Relaxed structures: TiMoS4

One point defect at a time was put into TiMoS4: Mo-on-S antisite (next to 3 Mo); S-on-Ti antisite; Mo-on-Ti antisite. The perfect cell has 24 atoms. Its lattice was held, and the atoms relaxed.

A neutral S-on-Ti antisite in TiMoS4 (P-6m2), 24-atom cell, relaxed in rev-vdW-DF2 (VASP):
24
Lattice="6.4777 0 0 -3.2388 5.6098 0 0 0 12.1052" pbc="T T T"
Ti 4.844 0.885 0.015
S 1.605 1.696 0.016
Ti 0.126 3.616 0.016
Ti 3.085 3.616 0.016
S -1.634 4.699 1.099
S -0.105 1.836 1.601
S 3.315 1.836 1.601
S 1.605 4.647 1.59
S 1.605 0.914 4.522
S 4.844 0.917 4.526
S -0.017 3.725 4.521
S 3.227 3.725 4.521
Mo -0.014 1.853 6.067
Mo 3.224 1.853 6.067
Mo -1.634 4.657 6.067
Mo 1.605 4.657 6.067
S 1.605 0.914 7.613
S 4.844 0.917 7.609
S -0.017 3.725 7.614
S 3.227 3.725 7.614
S -0.105 1.838 10.536
S 3.315 1.838 10.536
S 1.605 4.647 10.547
S -1.634 4.7 11.039

A neutral Mo-on-Ti antisite in TiMoS4 (P-6m2), 24-atom cell, relaxed in rev-vdW-DF2 (VASP):
{"group": "P-6m2", "cell": {"a": 6.478, "c": 12.105}, "sites": [["Mo", "1a", 0, 0, 0], ["Mo", "1d", "1/3", "2/3", 0.5], ["Mo", "3k", 0.3333, 0.1667, 0.5], ["S", "2g", 0, 0, 0.3725], ["S", "2h", "1/3", "2/3", 0.1278], ["S", "6n", 0, 0.5, 0.3726], ["S", "6n", 0.3303, 0.1652, 0.1265], ["Ti", "3j", 0.0025, 0.5013, 0]]}
